Relaxed structures from a DFT study of Bi on Ge's site in Ge (Fd-3m)

They can include metastable forms and reference structures, such as a clean host or a free molecule. Learned potentials proposed many of the starting structures, and made any amorphous part.

A periodic cell (BiGe53, charge +1), relaxed in r2SCAN:
54
Lattice="8.5147 -8.5147 0 8.5147 0 8.5147 0 -8.5147 8.5147" pbc="T T T"
Ge 4.969 -3.547 2.123
Ge 7.701 -6.289 2.24
Ge 2.231 -0.811 2.241
Ge 3.547 -4.965 3.542
Ge 9.193 -10.662 3.573
Ge 6.364 -7.837 3.573
Ge 4.977 -6.373 4.946
Ge 7.797 -3.556 4.947
Ge 2.139 -3.535 4.946
Ge 4.96 -0.718 4.948
Ge 7.802 -9.227 4.982
Ge 10.646 -6.382 4.98
Ge 9.215 -13.444 6.349
Ge 6.382 -10.65 6.401
Ge 12.059 -10.636 6.387
Ge 3.588 -7.817 6.351
Ge 9.225 -7.803 6.392
Ge 6.392 -4.969 6.387
Ge 2.291 -6.226 7.657
Ge 7.651 -0.861 7.667
Ge 7.812 -12.059 7.807
Ge 4.975 -9.218 7.808
Ge 10.642 -9.222 7.796
Ge 7.807 -6.384 7.796
Ge 13.475 -6.39 7.808
Ge 4.969 -3.545 7.782
Ge 10.639 -3.55 7.808
Bi 9.233 -16.314 9.163
Ge 6.365 -13.46 9.218
Ge 3.573 -10.663 9.218
Ge 9.226 -10.635 9.224
Ge 6.398 -7.802 9.225
Ge 12.053 -7.804 9.225
Ge 9.224 -4.972 9.225
Ge 12.102 -13.444 9.263
Ge 14.865 -10.677 9.265
Ge 10.641 -12.045 10.639
Ge 7.805 -9.226 10.633
Ge 13.459 -9.223 10.64
Ge 4.987 -6.389 10.639
Ge 10.645 -6.382 10.634
Ge 7.806 -3.567 10.641
Ge 9.225 -7.804 12.049
Ge 12.085 -16.289 12.089
Ge 9.252 -13.461 12.087
Ge 14.9 -13.481 12.084
Ge 6.389 -10.641 12.057
Ge 12.062 -10.645 12.083
Ge 13.481 -12.063 13.487
Ge 10.633 -9.214 13.47
Ge 7.815 -6.396 13.47
Ge 14.865 -16.307 14.87
Ge 12.067 -13.475 14.916
Ge 9.235 -10.677 14.867

A periodic cell (BiGe53, charge -1), relaxed in r2SCAN:
54
Lattice="8.5147 -8.5147 0 8.5147 0 8.5147 0 -8.5147 8.5147" pbc="T T T"
Ge 7.773 -6.361 2.14
Ge 2.164 -0.736 2.128
Ge 4.925 -3.591 2.184
Ge 9.204 -10.606 3.519
Ge 6.41 -7.829 3.532
Ge 3.512 -5.003 3.617
Ge 2.071 -3.508 4.935
Ge 7.784 -9.245 4.958
Ge 4.994 -6.446 4.95
Ge 10.616 -6.413 4.963
Ge 7.775 -3.574 5.008
Ge 4.945 -0.734 5.004
Ge 9.141 -13.429 6.375
Ge 6.354 -10.673 6.389
Ge 12.04 -10.674 6.422
Ge 3.58 -7.888 6.387
Ge 9.201 -7.831 6.402
Ge 6.352 -4.994 6.428
Ge 2.912 -5.593 6.952
Ge 7.732 -12.072 7.825
Ge 4.954 -9.294 7.823
Ge 10.617 -9.246 7.823
Ge 7.785 -6.417 7.823
Ge 13.459 -6.408 7.824
Ge 10.623 -3.572 7.822
Ge 7.796 -0.721 7.808
Ge 4.986 -3.527 7.867
Bi 9.607 -15.94 8.901
Ge 9.185 -10.665 9.244
Ge 6.363 -7.846 9.242
Ge 6.332 -13.49 9.277
Ge 12.038 -13.501 9.273
Ge 3.545 -10.7 9.272
Ge 14.916 -10.628 9.26
Ge 12.041 -7.829 9.254
Ge 9.202 -4.99 9.252
Ge 10.608 -12.083 10.662
Ge 7.778 -9.25 10.675
Ge 13.472 -9.244 10.662
Ge 4.946 -6.418 10.657
Ge 10.625 -6.405 10.664
Ge 7.789 -3.557 10.658
Ge 12.062 -16.358 12.096
Ge 9.18 -13.485 12.099
Ge 14.874 -13.504 12.066
Ge 6.36 -10.671 12.105
Ge 12.039 -10.674 12.069
Ge 9.204 -7.826 12.093
Ge 13.448 -12.098 13.485
Ge 10.633 -9.26 13.49
Ge 7.774 -6.393 13.49
Ge 14.879 -16.344 14.922
Ge 12.032 -13.515 14.919
Ge 9.197 -10.671 14.921

A periodic cell (BiGe53, atomic moments summing to 0.5 μB), relaxed in r2SCAN:
54
Lattice="8.5147 -8.5147 0 8.5147 0 8.5147 0 -8.5147 8.5147" pbc="T T T"
Ge 4.963 -3.54 2.141
Ge 7.697 -6.288 2.222
Ge 2.224 -0.8 2.216
Ge 9.195 -10.648 3.568
Ge 6.368 -7.834 3.574
Ge 3.545 -4.961 3.571
Ge 2.128 -3.518 4.949
Ge 7.799 -9.225 4.976
Ge 4.985 -6.378 4.951
Ge 10.638 -6.38 4.978
Ge 7.798 -3.553 4.957
Ge 4.954 -0.705 4.959
Ge 9.195 -13.428 6.349
Ge 6.379 -10.645 6.408
Ge 12.054 -10.632 6.396
Ge 3.592 -7.828 6.351
Ge 9.219 -7.804 6.398
Ge 6.387 -4.967 6.396
Ge 2.347 -6.16 7.578
Ge 7.672 -0.838 7.658
Ge 7.795 -12.054 7.815
Ge 4.972 -9.224 7.812
Ge 10.638 -9.218 7.81
Ge 7.805 -6.382 7.808
Ge 13.476 -6.38 7.811
Ge 4.974 -3.533 7.791
Ge 10.644 -3.544 7.807
Bi 9.275 -16.259 9.118
Ge 6.351 -13.452 9.24
Ge 3.571 -10.666 9.236
Ge 9.216 -10.635 9.235
Ge 6.389 -7.803 9.233
Ge 12.054 -7.799 9.232
Ge 9.228 -4.968 9.229
Ge 12.099 -13.438 9.262
Ge 14.879 -10.66 9.251
Ge 10.634 -12.047 10.645
Ge 7.8 -9.221 10.646
Ge 13.47 -9.218 10.635
Ge 4.978 -6.385 10.644
Ge 10.653 -6.37 10.643
Ge 7.81 -3.553 10.635
Ge 12.073 -16.298 12.087
Ge 9.232 -13.466 12.087
Ge 14.9 -13.476 12.072
Ge 6.384 -10.635 12.077
Ge 12.061 -10.643 12.072
Ge 9.226 -7.798 12.052
Ge 13.484 -12.057 13.483
Ge 10.64 -9.215 13.462
Ge 7.811 -6.385 13.464
Ge 14.866 -16.3 14.87
Ge 12.065 -13.473 14.912
Ge 9.236 -10.673 14.865

A periodic cell (BiGe53, atomic moments summing to 0.5 μB), relaxed in r2SCAN:
54
Lattice="8.5147 -8.5147 0 8.5147 0 8.5147 0 -8.5147 8.5147" pbc="T T T"
Ge 7.719 -6.346 2.165
Ge 4.981 -3.544 2.153
Ge 2.192 -0.799 2.177
Ge 9.226 -10.663 3.575
Ge 6.368 -7.815 3.574
Ge 3.552 -4.967 3.567
Ge 7.812 -3.602 4.929
Ge 4.927 -0.707 4.94
Ge 7.807 -9.229 4.968
Ge 4.973 -6.387 4.973
Ge 10.638 -6.395 4.96
Ge 2.133 -3.547 4.975
Ge 9.224 -13.471 6.377
Ge 6.386 -10.646 6.397
Ge 12.061 -10.643 6.406
Ge 3.566 -7.811 6.377
Ge 9.223 -7.806 6.397
Ge 6.388 -4.97 6.403
Ge 7.343 -1.175 7.33
Ge 2.189 -6.331 7.737
Ge 7.806 -12.067 7.807
Ge 4.971 -9.226 7.811
Ge 10.639 -9.224 7.81
Ge 7.809 -6.388 7.812
Ge 13.469 -6.364 7.814
Ge 4.935 -3.582 7.816
Ge 10.669 -3.559 7.812
Bi 9.016 -16.547 9.023
Ge 6.366 -13.456 9.242
Ge 12.052 -13.496 9.249
Ge 3.585 -10.671 9.245
Ge 9.223 -10.646 9.236
Ge 6.39 -7.807 9.238
Ge 12.058 -7.8 9.232
Ge 9.233 -4.966 9.233
Ge 14.845 -10.7 9.289
Ge 10.633 -12.072 10.644
Ge 7.803 -9.232 10.648
Ge 4.962 -6.398 10.645
Ge 13.465 -9.221 10.654
Ge 10.648 -6.382 10.651
Ge 7.813 -3.56 10.656
Ge 9.225 -13.52 12.047
Ge 12.04 -16.319 12.057
Ge 14.894 -13.484 12.068
Ge 12.058 -10.653 12.069
Ge 6.396 -10.64 12.095
Ge 9.226 -7.806 12.065
Ge 13.48 -12.065 13.486
Ge 10.647 -9.226 13.472
Ge 7.805 -6.383 13.469
Ge 14.82 -16.27 14.846
Ge 9.272 -10.734 14.837
Ge 12.061 -13.486 14.908

A periodic cell (BiGe127, charge +1), relaxed in r2SCAN:
128
Lattice="11.353 -11.353 0 11.353 0 11.353 0 -11.353 11.353" pbc="T T T"
Ge 7.79 -6.372 2.137
Ge 4.985 -3.566 2.137
Ge 10.509 -9.09 2.261
Ge 2.266 -0.846 2.264
Ge 6.38 -7.807 3.546
Ge 3.547 -4.973 3.546
Ge 12.046 -13.519 3.586
Ge 9.187 -10.659 3.586
Ge 10.644 -12.063 4.982
Ge 7.79 -9.217 4.984
Ge 13.481 -9.226 4.982
Ge 4.968 -6.386 4.966
Ge 10.636 -6.371 4.985
Ge 2.138 -3.565 4.985
Ge 7.805 -3.549 4.967
Ge 4.983 -0.719 4.985
Ge 12.054 -16.316 6.386
Ge 9.221 -13.485 6.393
Ge 14.899 -13.48 6.393
Ge 6.389 -10.653 6.384
Ge 12.062 -10.643 6.396
Ge 3.548 -7.805 6.38
Ge 9.226 -7.807 6.392
Ge 6.386 -4.967 6.383
Ge 10.645 -14.899 7.813
Ge 7.809 -12.061 7.813
Ge 13.482 -12.063 7.813
Ge 4.988 -9.218 7.786
Ge 10.643 -9.225 7.813
Ge 16.317 -9.228 7.812
Ge 2.137 -6.367 7.787
Ge 7.805 -6.386 7.803
Ge 13.48 -6.389 7.813
Ge 10.637 -3.569 7.788
Ge 4.969 -3.55 7.802
Ge 7.785 -0.717 7.787
Ge 12.046 -19.118 9.184
Ge 9.221 -16.316 9.225
Ge 14.901 -16.313 9.223
Ge 6.392 -13.485 9.226
Ge 12.062 -13.479 9.229
Ge 17.732 -13.482 9.224
Ge 3.589 -10.657 9.184
Ge 9.227 -10.644 9.23
Ge 14.898 -10.643 9.229
Ge 6.393 -7.805 9.223
Ge 12.062 -7.808 9.23
Ge 9.224 -4.974 9.224
Ge 2.264 -9.089 10.508
Ge 10.509 -0.844 10.509
Ge 10.648 -17.725 10.647
Ge 13.485 -14.897 10.644
Ge 4.981 -12.06 10.647
Ge 10.646 -12.062 10.65
Ge 16.316 -12.066 10.645
Ge 7.811 -9.222 10.644
Ge 13.479 -9.228 10.648
Ge 19.143 -9.228 10.646
Ge 4.988 -6.367 10.636
Ge 10.641 -6.392 10.645
Ge 7.786 -3.568 10.636
Ge 13.478 -3.562 10.647
Ge 7.81 -14.898 10.651
Ge 16.316 -6.39 10.652
Ge 9.186 -19.12 12.043
Ge 3.586 -13.52 12.045
Bi 12.064 -21.997 12.061
Ge 14.94 -19.118 12.077
Ge 6.387 -16.321 12.057
Ge 12.065 -16.309 12.063
Ge 17.739 -16.32 12.072
Ge 9.228 -13.479 12.067
Ge 14.899 -13.481 12.067
Ge 20.537 -13.521 12.077
Ge 6.396 -10.64 12.063
Ge 12.063 -10.644 12.066
Ge 17.729 -10.646 12.064
Ge 9.226 -7.807 12.068
Ge 14.896 -7.809 12.066
Ge 12.059 -4.976 12.064
Ge 13.481 -17.727 13.482
Ge 10.645 -14.898 13.487
Ge 16.317 -14.902 13.484
Ge 7.81 -12.061 13.485
Ge 13.48 -12.064 13.484
Ge 19.146 -12.064 13.483
Ge 4.98 -9.224 13.482
Ge 10.646 -9.227 13.484
Ge 16.314 -9.228 13.485
Ge 7.807 -6.389 13.485
Ge 13.48 -6.392 13.485
Ge 10.643 -3.561 13.483
Ge 14.938 -21.98 14.939
Ge 17.742 -19.155 14.908
Ge 12.078 -19.121 14.938
Ge 9.225 -16.315 14.901
Ge 14.903 -16.319 14.909
Ge 20.573 -16.323 14.908
Ge 6.392 -13.48 14.9
Ge 12.064 -13.481 14.904
Ge 17.735 -13.487 14.906
Ge 9.227 -10.642 14.902
Ge 14.897 -10.647 14.902
Ge 12.06 -7.807 14.902
Ge 16.321 -17.74 16.327
Ge 13.483 -14.899 16.323
Ge 19.158 -14.902 16.326
Ge 10.643 -12.065 16.319
Ge 16.317 -12.065 16.321
Ge 7.81 -9.225 16.322
Ge 13.484 -9.223 16.318
Ge 10.645 -6.39 16.323
Ge 17.736 -21.988 17.738
Ge 14.903 -19.156 17.747
Ge 20.573 -19.153 17.742
Ge 12.07 -16.323 17.739
Ge 17.739 -16.32 17.745
Ge 9.224 -13.483 17.735
Ge 14.904 -13.486 17.742
Ge 12.063 -10.643 17.729
Ge 13.48 -12.06 19.148
Ge 10.646 -9.228 19.147
Ge 19.157 -17.74 19.166
Ge 16.321 -14.902 19.166
Ge 20.537 -21.98 20.538
Ge 12.077 -13.521 20.538
Ge 17.732 -19.155 20.578
Ge 14.903 -16.324 20.579

A periodic cell (BiGe127, charge -1), relaxed in r2SCAN:
128
Lattice="11.353 -11.353 0 11.353 0 11.353 0 -11.353 11.353" pbc="T T T"
Ge 7.794 -6.37 2.135
Ge 4.98 -3.557 2.135
Ge 10.607 -9.19 2.165
Ge 2.162 -0.746 2.166
Ge 12.062 -13.477 3.543
Ge 9.227 -10.644 3.541
Ge 6.386 -7.795 3.553
Ge 3.554 -4.965 3.552
Ge 7.828 -9.221 4.947
Ge 2.133 -3.526 4.95
Ge 10.646 -12.059 4.966
Ge 13.482 -9.223 4.96
Ge 4.96 -6.392 4.979
Ge 10.642 -6.374 4.98
Ge 7.807 -3.546 4.974
Ge 4.978 -0.708 4.979
Ge 6.423 -10.634 6.348
Ge 12.071 -16.284 6.352
Ge 9.225 -13.478 6.385
Ge 14.906 -13.48 6.387
Ge 12.064 -10.637 6.384
Ge 3.546 -7.804 6.41
Ge 9.221 -7.798 6.387
Ge 6.383 -4.966 6.391
Ge 10.647 -14.897 7.794
Ge 7.808 -12.059 7.795
Ge 13.481 -12.062 7.805
Ge 4.997 -9.261 7.777
Ge 10.64 -9.223 7.805
Ge 16.323 -9.22 7.802
Ge 2.094 -6.358 7.781
Ge 7.794 -6.396 7.817
Ge 13.484 -6.382 7.8
Ge 4.958 -3.554 7.816
Ge 10.643 -3.562 7.796
Ge 7.79 -0.709 7.796
Ge 12.004 -19.127 9.194
Ge 9.227 -16.311 9.219
Ge 14.899 -16.339 9.226
Ge 6.394 -13.479 9.22
Ge 12.059 -13.48 9.223
Ge 17.735 -13.48 9.22
Ge 3.579 -10.7 9.191
Ge 9.22 -10.642 9.223
Ge 14.9 -10.638 9.221
Ge 6.36 -7.806 9.228
Ge 12.061 -7.8 9.22
Ge 9.22 -4.967 9.218
Ge 2.883 -8.47 9.887
Ge 7.813 -14.893 10.635
Ge 13.487 -14.901 10.636
Ge 4.972 -12.082 10.65
Ge 10.643 -12.059 10.645
Ge 16.318 -12.06 10.645
Ge 7.803 -9.216 10.637
Ge 13.484 -9.217 10.644
Ge 19.166 -9.221 10.643
Ge 10.642 -6.383 10.644
Ge 16.326 -6.38 10.642
Ge 7.829 -3.522 10.641
Ge 13.486 -3.543 10.643
Ge 10.611 -0.742 10.611
Ge 10.622 -17.734 10.652
Ge 5 -6.35 10.682
Bi 12.353 -21.704 11.778
Ge 9.204 -19.139 12.081
Ge 14.934 -19.12 12.113
Ge 6.393 -16.309 12.056
Ge 12.066 -16.32 12.056
Ge 17.779 -16.277 12.054
Ge 3.563 -13.498 12.08
Ge 9.225 -13.478 12.065
Ge 14.899 -13.482 12.062
Ge 20.583 -13.473 12.062
Ge 6.383 -10.639 12.057
Ge 12.064 -10.638 12.063
Ge 17.738 -10.636 12.057
Ge 9.221 -7.802 12.062
Ge 14.905 -7.798 12.064
Ge 12.068 -4.966 12.059
Ge 13.473 -17.735 13.5
Ge 10.651 -14.901 13.479
Ge 16.33 -14.899 13.477
Ge 7.804 -12.056 13.48
Ge 13.486 -12.06 13.484
Ge 19.158 -12.058 13.478
Ge 4.97 -9.229 13.497
Ge 10.644 -9.219 13.483
Ge 16.324 -9.22 13.487
Ge 7.806 -6.375 13.478
Ge 13.484 -6.383 13.488
Ge 10.648 -3.546 13.478
Ge 14.914 -22.011 14.915
Ge 17.743 -19.154 14.896
Ge 12.043 -19.142 14.917
Ge 9.226 -16.312 14.902
Ge 14.902 -16.314 14.896
Ge 20.58 -16.321 14.895
Ge 6.391 -13.478 14.903
Ge 12.062 -13.475 14.9
Ge 17.734 -13.478 14.895
Ge 9.227 -10.641 14.9
Ge 14.902 -10.639 14.903
Ge 12.063 -7.804 14.905
Ge 16.322 -17.736 16.315
Ge 13.494 -14.892 16.313
Ge 19.163 -14.896 16.312
Ge 10.647 -12.057 16.326
Ge 16.332 -12.057 16.317
Ge 7.811 -9.211 16.313
Ge 13.489 -9.217 16.327
Ge 10.649 -6.373 16.318
Ge 17.745 -21.986 17.731
Ge 14.901 -19.156 17.732
Ge 20.58 -19.152 17.731
Ge 12.07 -16.31 17.729
Ge 17.743 -16.315 17.731
Ge 9.225 -13.478 17.742
Ge 14.905 -13.477 17.732
Ge 12.066 -10.638 17.744
Ge 19.163 -17.735 19.154
Ge 16.325 -14.896 19.154
Ge 13.474 -12.085 19.156
Ge 10.621 -9.231 19.155
Ge 20.558 -22.013 20.561
Ge 17.743 -19.154 20.574
Ge 14.903 -16.315 20.572
Ge 12.045 -13.5 20.564

A periodic cell (BiGe53, charge +1), relaxed in HSE06:
54
Lattice="8.5147 -8.5147 0 8.5147 0 8.5147 0 -8.5147 8.5147" pbc="T T T"
Ge 4.969 -3.547 2.123
Ge 7.701 -6.289 2.24
Ge 2.231 -0.811 2.241
Ge 3.547 -4.965 3.542
Ge 9.193 -10.662 3.573
Ge 6.364 -7.837 3.573
Ge 4.977 -6.373 4.946
Ge 7.797 -3.556 4.947
Ge 2.139 -3.535 4.946
Ge 4.96 -0.718 4.948
Ge 7.802 -9.227 4.982
Ge 10.646 -6.382 4.98
Ge 9.215 -13.444 6.349
Ge 6.382 -10.65 6.401
Ge 12.059 -10.636 6.387
Ge 3.588 -7.817 6.351
Ge 9.225 -7.803 6.392
Ge 6.392 -4.969 6.387
Ge 2.291 -6.226 7.657
Ge 7.651 -0.861 7.667
Ge 7.812 -12.059 7.807
Ge 4.975 -9.218 7.808
Ge 10.642 -9.222 7.796
Ge 7.807 -6.384 7.796
Ge 13.475 -6.39 7.808
Ge 4.969 -3.545 7.782
Ge 10.639 -3.55 7.808
Bi 9.233 -16.314 9.163
Ge 6.365 -13.46 9.218
Ge 3.573 -10.663 9.218
Ge 9.226 -10.635 9.224
Ge 6.398 -7.802 9.225
Ge 12.053 -7.804 9.225
Ge 9.224 -4.972 9.225
Ge 12.102 -13.444 9.263
Ge 14.865 -10.677 9.265
Ge 10.641 -12.045 10.639
Ge 7.805 -9.226 10.633
Ge 13.459 -9.223 10.64
Ge 4.987 -6.389 10.639
Ge 10.645 -6.382 10.634
Ge 7.806 -3.567 10.641
Ge 9.225 -7.804 12.049
Ge 12.085 -16.289 12.089
Ge 9.252 -13.461 12.087
Ge 14.9 -13.481 12.084
Ge 6.389 -10.641 12.057
Ge 12.062 -10.645 12.083
Ge 13.481 -12.063 13.487
Ge 10.633 -9.214 13.47
Ge 7.815 -6.396 13.47
Ge 14.865 -16.307 14.87
Ge 12.067 -13.475 14.916
Ge 9.235 -10.677 14.867

A periodic cell (BiGe53, net moment 1 μB), relaxed in HSE06:
54
Lattice="8.5147 -8.5147 0 8.5147 0 8.5147 0 -8.5147 8.5147" pbc="T T T"
Ge 4.963 -3.543 2.138
Ge 7.696 -6.281 2.211
Ge 2.229 -0.805 2.206
Ge 9.205 -10.644 3.564
Ge 6.374 -7.822 3.568
Ge 3.547 -4.96 3.573
Ge 7.8 -9.225 4.967
Ge 4.981 -6.384 4.954
Ge 10.638 -6.382 4.968
Ge 7.8 -3.552 4.958
Ge 2.123 -3.524 4.953
Ge 4.954 -0.704 4.96
Ge 9.195 -13.431 6.354
Ge 6.383 -10.64 6.407
Ge 12.055 -10.636 6.396
Ge 3.589 -7.828 6.355
Ge 9.219 -7.803 6.394
Ge 6.385 -4.966 6.395
Ge 2.344 -6.163 7.571
Ge 7.689 -0.82 7.67
Ge 7.792 -12.056 7.812
Ge 4.969 -9.229 7.809
Ge 10.637 -9.22 7.808
Ge 7.802 -6.383 7.808
Ge 13.478 -6.381 7.809
Ge 4.974 -3.533 7.796
Ge 10.643 -3.542 7.808
Bi 9.283 -16.25 9.137
Ge 6.352 -13.453 9.242
Ge 3.572 -10.666 9.239
Ge 14.885 -10.652 9.244
Ge 9.216 -10.639 9.234
Ge 6.384 -7.805 9.233
Ge 12.057 -7.8 9.233
Ge 9.225 -4.964 9.232
Ge 12.093 -13.442 9.254
Ge 10.635 -12.054 10.645
Ge 7.8 -9.222 10.646
Ge 13.477 -9.219 10.639
Ge 4.97 -6.384 10.644
Ge 10.65 -6.372 10.646
Ge 7.807 -3.545 10.638
Ge 12.072 -16.306 12.082
Ge 9.225 -13.467 12.084
Ge 14.898 -13.476 12.068
Ge 6.382 -10.637 12.077
Ge 12.061 -10.643 12.069
Ge 9.224 -7.799 12.061
Ge 13.482 -12.057 13.485
Ge 10.642 -9.22 13.465
Ge 7.804 -6.381 13.467
Ge 14.871 -16.306 14.875
Ge 12.061 -13.477 14.912
Ge 9.231 -10.668 14.872

A periodic cell (BiGe53, charge -1), relaxed in HSE06:
54
Lattice="8.5147 -8.5147 0 8.5147 0 8.5147 0 -8.5147 8.5147" pbc="T T T"
Ge 7.783 -6.379 2.13
Ge 2.142 -0.726 2.121
Ge 4.927 -3.59 2.181
Ge 9.203 -10.607 3.522
Ge 6.415 -7.83 3.531
Ge 3.514 -5.001 3.622
Ge 4.992 -6.451 4.95
Ge 2.066 -3.514 4.941
Ge 7.785 -9.247 4.96
Ge 10.618 -6.411 4.964
Ge 7.778 -3.576 5.005
Ge 4.941 -0.733 5.003
Ge 9.141 -13.433 6.382
Ge 6.355 -10.673 6.395
Ge 12.04 -10.682 6.423
Ge 3.582 -7.888 6.388
Ge 9.201 -7.83 6.401
Ge 6.346 -4.992 6.425
Ge 2.898 -5.61 6.97
Ge 7.735 -12.073 7.827
Ge 4.954 -9.292 7.826
Ge 10.62 -9.245 7.818
Ge 7.785 -6.412 7.818
Ge 13.466 -6.408 7.822
Ge 10.623 -3.566 7.821
Ge 7.804 -0.713 7.82
Ge 4.986 -3.529 7.871
Bi 9.594 -15.949 8.901
Ge 9.187 -10.664 9.243
Ge 6.363 -7.842 9.242
Ge 6.34 -13.494 9.28
Ge 12.04 -13.498 9.271
Ge 3.539 -10.692 9.277
Ge 14.919 -10.624 9.259
Ge 12.042 -7.827 9.251
Ge 9.204 -4.989 9.25
Ge 10.609 -12.085 10.658
Ge 7.78 -9.247 10.672
Ge 13.474 -9.241 10.66
Ge 4.942 -6.417 10.654
Ge 10.629 -6.402 10.664
Ge 7.791 -3.556 10.657
Ge 12.054 -16.36 12.09
Ge 9.181 -13.492 12.092
Ge 14.874 -13.506 12.064
Ge 6.36 -10.669 12.104
Ge 12.037 -10.673 12.067
Ge 9.206 -7.824 12.093
Ge 13.452 -12.094 13.481
Ge 10.635 -9.258 13.49
Ge 7.775 -6.392 13.49
Ge 14.885 -16.35 14.923
Ge 12.036 -13.51 14.921
Ge 9.193 -10.663 14.924

A periodic cell (BiGe53, charge +1), relaxed in DD-RSH-CAM:
54
Lattice="8.5147 -8.5147 0 8.5147 0 8.5147 0 -8.5147 8.5147" pbc="T T T"
Ge 4.969 -3.547 2.123
Ge 7.701 -6.289 2.24
Ge 2.231 -0.811 2.241
Ge 3.547 -4.965 3.542
Ge 9.193 -10.662 3.573
Ge 6.364 -7.837 3.573
Ge 4.977 -6.373 4.946
Ge 7.797 -3.556 4.947
Ge 2.139 -3.535 4.946
Ge 4.96 -0.718 4.948
Ge 7.802 -9.227 4.982
Ge 10.646 -6.382 4.98
Ge 9.215 -13.444 6.349
Ge 6.382 -10.65 6.401
Ge 12.059 -10.636 6.387
Ge 3.588 -7.817 6.351
Ge 9.225 -7.803 6.392
Ge 6.392 -4.969 6.387
Ge 2.291 -6.226 7.657
Ge 7.651 -0.861 7.667
Ge 7.812 -12.059 7.807
Ge 4.975 -9.218 7.808
Ge 10.642 -9.222 7.796
Ge 7.807 -6.384 7.796
Ge 13.475 -6.39 7.808
Ge 4.969 -3.545 7.782
Ge 10.639 -3.55 7.808
Bi 9.233 -16.314 9.163
Ge 6.365 -13.46 9.218
Ge 3.573 -10.663 9.218
Ge 9.226 -10.635 9.224
Ge 6.398 -7.802 9.225
Ge 12.053 -7.804 9.225
Ge 9.224 -4.972 9.225
Ge 12.102 -13.444 9.263
Ge 14.865 -10.677 9.265
Ge 10.641 -12.045 10.639
Ge 7.805 -9.226 10.633
Ge 13.459 -9.223 10.64
Ge 4.987 -6.389 10.639
Ge 10.645 -6.382 10.634
Ge 7.806 -3.567 10.641
Ge 9.225 -7.804 12.049
Ge 12.085 -16.289 12.089
Ge 9.252 -13.461 12.087
Ge 14.9 -13.481 12.084
Ge 6.389 -10.641 12.057
Ge 12.062 -10.645 12.083
Ge 13.481 -12.063 13.487
Ge 10.633 -9.214 13.47
Ge 7.815 -6.396 13.47
Ge 14.865 -16.307 14.87
Ge 12.067 -13.475 14.916
Ge 9.235 -10.677 14.867

A periodic cell (BiGe53, net moment 1 μB), relaxed in DD-RSH-CAM:
54
Lattice="8.5147 -8.5147 0 8.5147 0 8.5147 0 -8.5147 8.5147" pbc="T T T"
Ge 4.962 -3.543 2.139
Ge 7.696 -6.283 2.212
Ge 2.228 -0.805 2.207
Ge 9.201 -10.642 3.563
Ge 6.375 -7.827 3.567
Ge 3.547 -4.96 3.575
Ge 7.799 -9.226 4.968
Ge 4.983 -6.384 4.952
Ge 10.64 -6.38 4.969
Ge 7.799 -3.554 4.959
Ge 2.123 -3.522 4.951
Ge 4.952 -0.705 4.96
Ge 9.193 -13.429 6.354
Ge 6.383 -10.64 6.409
Ge 12.054 -10.635 6.398
Ge 3.591 -7.831 6.354
Ge 9.219 -7.803 6.393
Ge 6.385 -4.967 6.398
Ge 2.344 -6.162 7.571
Ge 7.684 -0.826 7.665
Ge 7.792 -12.057 7.812
Ge 4.969 -9.23 7.809
Ge 10.637 -9.22 7.808
Ge 7.803 -6.383 7.807
Ge 13.479 -6.38 7.809
Ge 4.974 -3.532 7.797
Ge 10.644 -3.542 7.807
Bi 9.281 -16.251 9.133
Ge 6.353 -13.454 9.241
Ge 3.571 -10.665 9.238
Ge 14.886 -10.651 9.249
Ge 9.215 -10.638 9.234
Ge 6.385 -7.805 9.233
Ge 12.057 -7.799 9.232
Ge 9.226 -4.964 9.231
Ge 12.095 -13.441 9.26
Ge 10.635 -12.053 10.645
Ge 7.798 -9.224 10.645
Ge 13.473 -9.22 10.638
Ge 4.971 -6.383 10.644
Ge 10.652 -6.37 10.644
Ge 7.807 -3.548 10.638
Ge 12.071 -16.302 12.083
Ge 9.229 -13.467 12.084
Ge 14.899 -13.475 12.07
Ge 6.382 -10.637 12.079
Ge 12.061 -10.643 12.07
Ge 9.225 -7.798 12.057
Ge 13.483 -12.057 13.487
Ge 10.642 -9.22 13.462
Ge 7.805 -6.381 13.464
Ge 14.87 -16.302 14.874
Ge 12.062 -13.476 14.914
Ge 9.235 -10.668 14.872

A periodic cell (BiGe53, charge -1), relaxed in DD-RSH-CAM:
54
Lattice="8.5147 -8.5147 0 8.5147 0 8.5147 0 -8.5147 8.5147" pbc="T T T"
Ge 7.791 -6.387 2.121
Ge 2.136 -0.718 2.111
Ge 4.924 -3.593 2.185
Ge 9.201 -10.601 3.516
Ge 6.42 -7.833 3.527
Ge 3.511 -5.003 3.627
Ge 4.996 -6.454 4.947
Ge 2.063 -3.51 4.938
Ge 7.783 -9.249 4.963
Ge 10.618 -6.411 4.961
Ge 7.776 -3.577 5.007
Ge 4.94 -0.735 5.005
Ge 9.14 -13.43 6.383
Ge 6.353 -10.674 6.395
Ge 12.038 -10.684 6.424
Ge 3.583 -7.889 6.39
Ge 9.202 -7.83 6.401
Ge 6.344 -4.995 6.427
Ge 2.91 -5.598 6.956
Ge 7.731 -12.074 7.832
Ge 4.952 -9.295 7.83
Ge 10.62 -9.245 7.818
Ge 7.785 -6.413 7.819
Ge 13.466 -6.409 7.821
Ge 10.623 -3.566 7.82
Ge 7.813 -0.705 7.831
Ge 4.986 -3.528 7.874
Bi 9.618 -15.924 8.879
Ge 9.186 -10.663 9.243
Ge 6.364 -7.843 9.242
Ge 6.338 -13.498 9.284
Ge 12.037 -13.502 9.272
Ge 3.536 -10.694 9.281
Ge 14.921 -10.622 9.262
Ge 12.042 -7.828 9.252
Ge 9.204 -4.989 9.25
Ge 10.606 -12.087 10.658
Ge 7.779 -9.249 10.675
Ge 13.472 -9.242 10.662
Ge 4.941 -6.42 10.654
Ge 10.629 -6.401 10.663
Ge 7.79 -3.558 10.658
Ge 12.052 -16.363 12.089
Ge 9.177 -13.494 12.091
Ge 14.873 -13.508 12.065
Ge 6.358 -10.671 12.106
Ge 12.035 -10.675 12.068
Ge 9.206 -7.824 12.093
Ge 13.451 -12.096 13.481
Ge 10.632 -9.259 13.491
Ge 7.775 -6.394 13.492
Ge 14.887 -16.352 14.927
Ge 12.035 -13.512 14.921
Ge 9.191 -10.662 14.927
